Relaxed structures: CaIrFeGe2

In CaIrFeGe2, a fraction x of the Ca atoms was replaced by Sr. Every composition used one cell of 10 atoms with 2 of these sites, and the atoms and the lattice relaxed.

CaIrFeGe2 (F222), spin-polarized, relaxed in HSE06:
{"group": "F222", "cell": {"a": 5.734, "b": 5.735, "c": 10.819}, "sites": [["Ca", "4a", 0, 0, 0], ["Fe", "4c", 0.25, 0.25, 0.25], ["Ge", "8g", 0, 0, 0.3827], ["Ir", "4d", 0.25, 0.25, 0.75]]}

SrCaIr2Fe2Ge4 (C222), spin-polarized, relaxed in HSE06:
{"group": "C222", "cell": {"a": 5.8, "b": 10.894, "c": 5.811}, "sites": [["Ca", "2c", 0, 0.5, 0.5], ["Fe", "4k", 0.25, 0.25, 0.2567], ["Ge", "4g", 0, 0.3774, 0], ["Ge", "4h", 0, 0.1182, 0.5], ["Ir", "4k", 0.25, 0.25, 0.744], ["Sr", "2a", 0, 0, 0]]}

SrIrFeGe2 (F222), spin-polarized, relaxed in r2SCAN:
{"group": "F222", "cell": {"a": 5.872, "b": 5.874, "c": 10.934}, "sites": [["Fe", "4d", 0.25, 0.25, 0.75], ["Ge", "8g", 0, 0, 0.3713], ["Ir", "4c", 0.25, 0.25, 0.25], ["Sr", "4a", 0, 0, 0]]}

SrIrFeGe2 (started in F222), spin-polarized, relaxed in PBEsol (doubtful: it relaxed to a cell whose proportions differ from the given one's by over 8%):
{"group": "I-4m2", "cell": {"a": 4.123, "c": 10.559}, "sites": [["Fe", "2c", 0, 0.5, 0.25], ["Ge", "4e", 0, 0, 0.3664], ["Ir", "2d", 0, 0.5, 0.75], ["Sr", "2a", 0, 0, 0]]}
